Relaxed structures: MgHfPt2Bi2

One point defect at a time was put into MgHfPt2Bi2: Pt-on-Mg antisite; Mg-on-Pt antisite; Hf interstitial. The perfect cell has 24 atoms. Its lattice was held, and the atoms relaxed.

MgHfPt2Bi2 (Fdd2), relaxed in r2SCAN:
{"group": "Fdd2", "cell": {"a": 9.163, "b": 9.163, "c": 12.982}, "sites": [["Bi", "8a", 0, 0, 0.0074], ["Bi", "8a", 0, 0, 0.4926], ["Hf", "8a", 0, 0, 0.75], ["Mg", "8a", 0, 0, 0.25], ["Pt", "16b", 0.0098, 0.2598, 0.125]]}

MgHfPt2Bi2 (Fdd2), relaxed in PBEsol:
{"group": "Fdd2", "cell": {"a": 9.122, "b": 9.122, "c": 12.93}, "sites": [["Bi", "8a", 0, 0, 0.0071], ["Bi", "8a", 0, 0, 0.4928], ["Hf", "8a", 0, 0, 0.75], ["Mg", "8a", 0, 0, 0.25], ["Pt", "16b", 0.0095, 0.2596, 0.125]]}

A neutral Pt-on-Mg antisite in MgHfPt2Bi2 (Fdd2), 24-atom cell, relaxed in r2SCAN (doubtful: the result may have an error that comes from the set-up or the analysis):
24
Lattice="-3.2398 3.2398 6.4908 3.2398 -3.2398 6.4908 6.4795 6.4795 0" pbc="T T T"
Bi 0.019 0.099 3.165
Hf 3.24 0 3.271
Bi 3.16 3.225 3.347
Pt 4.855 4.991 4.84
Pt 1.691 1.448 4.963
Bi 0 3.24 6.318
Bi 6.48 3.24 6.329
Mg 3.239 3.267 6.503
Hf 0.021 6.47 6.499
Hf 6.458 6.489 6.499
Mg 3.241 9.692 6.503
Bi 3.24 6.48 6.592
Bi 3.24 0 6.736
Pt -1.49 1.636 8.13
Pt 5.054 1.692 8.062
Pt 1.49 4.844 8.13
Pt 7.905 4.788 8.062
Pt 3.24 0 9.596
Bi 3.22 3.141 9.656
Hf 6.48 3.24 9.727
Mg 3.24 6.48 9.702
Bi 0.08 0.015 9.838
Pt 4.864 4.729 11.331
Pt 1.549 1.792 11.454

A neutral Pt-on-Mg antisite in MgHfPt2Bi2 (Fdd2), 24-atom cell, relaxed in PBEsol (doubtful: the result may have an error that comes from the set-up or the analysis):
24
Lattice="-3.2251 3.2251 6.4649 3.2251 -3.2251 6.4649 6.4503 6.4503 0" pbc="T T T"
Bi 0.018 0.103 3.148
Hf 3.225 0 3.245
Pt 0 3.225 3.243
Bi 3.15 3.211 3.325
Pt 4.838 4.964 4.815
Pt 1.686 1.44 4.926
Bi 0 3.225 6.274
Bi 6.45 3.225 6.314
Mg 3.232 3.246 6.47
Hf 0.018 6.442 6.465
Hf 6.432 6.459 6.465
Mg 3.218 9.654 6.47
Bi 3.225 6.45 6.55
Bi 3.225 0 6.713
Pt 5.016 1.663 8.04
Pt 7.884 4.787 8.04
Pt -1.488 1.632 8.082
Pt 1.488 4.818 8.082
Bi 3.208 3.122 9.613
Hf 6.45 3.225 9.686
Mg 3.225 6.45 9.658
Bi 0.075 0.015 9.79
Pt 4.838 4.711 11.28
Pt 1.539 1.786 11.391

A neutral Mg-on-Pt antisite in MgHfPt2Bi2 (Fdd2), 24-atom cell, relaxed in r2SCAN:
24
Lattice="-3.2398 3.2398 6.4908 3.2398 -3.2398 6.4908 6.4795 6.4795 0" pbc="T T T"
Mg 0.013 0.008 0.064
Bi 0.065 0.017 3.228
Mg 6.457 3.249 3.234
Hf 3.259 6.437 3.243
Bi 3.26 3.22 3.308
Mg 1.601 1.648 4.879
Pt 4.86 4.953 4.885
Bi -0.05 3.229 6.391
Bi 6.536 3.204 6.392
Bi 3.185 0.024 6.496
Hf -0.013 6.452 6.486
Mg 3.427 3.41 6.63
Hf 6.382 6.349 6.618
Bi 3.223 6.496 6.58
Pt -1.511 1.564 8.141
Pt 4.986 1.62 8.092
Pt 1.513 4.833 8.068
Pt 7.984 4.822 8.157
Mg 3.067 0.185 9.534
Hf 0.08 3.143 9.633
Bi 3.258 3.268 9.652
Bi 6.449 6.437 9.874
Pt 1.622 1.729 11.324
Pt 4.862 4.699 11.362

A neutral Mg-on-Pt antisite in MgHfPt2Bi2 (Fdd2), 24-atom cell, relaxed in PBEsol:
24
Lattice="-3.2251 3.2251 6.4649 3.2251 -3.2251 6.4649 6.4503 6.4503 0" pbc="T T T"
Mg 0 0.002 0.056
Bi 0.059 0.014 3.208
Mg 6.437 3.225 3.224
Hf 3.241 6.412 3.23
Bi 3.263 3.212 3.284
Mg 1.599 1.66 4.855
Pt 4.843 4.936 4.864
Bi -0.065 3.215 6.378
Bi 6.503 3.192 6.369
Bi 3.174 0.019 6.477
Hf -0.012 6.422 6.459
Mg 3.407 3.385 6.6
Hf 6.368 6.335 6.58
Bi 3.208 6.462 6.551
Pt 1.505 4.802 8.035
Pt -1.507 1.555 8.108
Pt 4.964 1.608 8.062
Pt 7.948 4.803 8.122
Mg 3.06 0.176 9.506
Hf 0.069 3.135 9.606
Bi 3.242 3.248 9.617
Bi 6.421 6.409 9.831
Pt 1.611 1.722 11.284
Pt 4.839 4.681 11.317

A neutral Hf interstitial in MgHfPt2Bi2 (Fdd2), 24-atom cell, relaxed in r2SCAN:
25
Lattice="-3.2398 3.2398 6.4908 3.2398 -3.2398 6.4908 6.4795 6.4795 0" pbc="T T T"
Mg 6.416 6.413 0.073
Bi 0.005 0.013 3.175
Mg 6.426 3.308 3.231
Hf 3.238 6.452 3.236
Hf 3.158 0.083 3.268
Mg 0.154 3.097 3.346
Bi 3.226 3.229 3.294
Pt 4.834 4.972 4.798
Pt 1.596 1.506 5.008
Mg 3.347 3.346 6.342
Bi 6.473 3.248 6.414
Bi -0.125 3.289 6.374
Bi 3.313 -0.164 6.533
Hf 6.466 0.019 6.481
Hf 6.414 6.416 6.482
Bi 3.241 6.457 6.596
Pt -1.506 1.615 8.128
Hf 1.735 1.627 8.132
Pt 4.937 1.617 8.096
Pt 1.471 4.851 8.059
Pt 7.971 4.869 8.156
Bi 3.32 3.408 9.654
Bi 6.406 6.44 9.879
Pt 1.655 1.764 11.207
Pt 4.878 4.742 11.441

A neutral Hf interstitial in MgHfPt2Bi2 (Fdd2), 24-atom cell, relaxed in PBEsol:
25
Lattice="-3.2251 3.2251 6.4649 3.2251 -3.2251 6.4649 6.4503 6.4503 0" pbc="T T T"
Mg 6.389 6.38 0.074
Bi 0.005 0.017 3.161
Mg 6.401 3.298 3.222
Hf 3.224 6.419 3.217
Hf 3.136 0.09 3.258
Mg 0.15 3.086 3.326
Bi 3.21 3.217 3.277
Pt 4.816 4.954 4.78
Pt 1.588 1.496 4.996
Bi -0.126 3.278 6.346
Mg 3.329 3.326 6.318
Bi 6.442 3.231 6.395
Bi 3.3 -0.177 6.493
Hf 6.435 0.018 6.462
Hf 6.381 6.385 6.454
Bi 3.229 6.422 6.574
Pt 1.462 4.818 8.031
Pt -1.488 1.609 8.096
Hf 1.743 1.619 8.101
Pt 4.891 1.608 8.063
Pt 7.932 4.856 8.119
Bi 3.311 3.407 9.626
Bi 6.376 6.407 9.839
Pt 1.648 1.758 11.144
Pt 4.861 4.717 11.403
